Orthorhombic Fe4Pt3Pd from first principles

The starting structure is that of FePt (P4/mmm), with 1/4 of the Pt replaced by Pd in one ordered arrangement.

Method
The geometry is from PBE (VASP, 450 eV cutoff) under symmetry constraints. Values from the machine-learned potential PET-OMat-S follow a separate relaxation.

Computing times, on virtual CPUs of a shared server
Method | k-points | One run
PBE (VASP) | 8×8×10 | 2.4 min on 6 CPUs
PET-OMat-S | n/a | under 1 s on 1 CPU
One run is the wall time to compute the 8-atom cell from scratch, at fixed geometry with those k-points, plus any analysis of its bands, orbitals and charges, which differs between methods.

The density of states is a broadened average over interpolated bands, and can be 20% or more from the value at the Fermi level itself. Bulk Fe4Pt3Pd was computed with parallel spins. At its relaxed geometry under PBE, the lower of two antiparallel starts ends about 30 meV per magnetic atom higher, and no other order was tried.

Properties
Formation energy (eV/atom): PBE gives −0.192, PET-OMat-S gives −0.198
Bulk modulus (GPa): PET-OMat-S gives 184
Density of states within 0.4 eV of E_F (states/eV per atom): PBE gives 0.76

Stability
At 0 K, PET-OMat-S finds no imaginary vibration in a supercell of 64 atoms.

Structure
The crystal is orthorhombic (Cmmm). Its primitive cell in POSCAR format:
Fe4Pt3Pd
1.0
2.7232 -5.4416 0
2.7232 5.4416 0
0 0 3.7653
Fe Pd Pt
4 1 3
Direct
0.6253 0.8762 0
0.1238 0.3747 0
0.8762 0.6253 0
0.3747 0.1238 0
0.5 0.5 0.5
0.7495 0.2505 0.5
0.2505 0.7495 0.5
0 0 0.5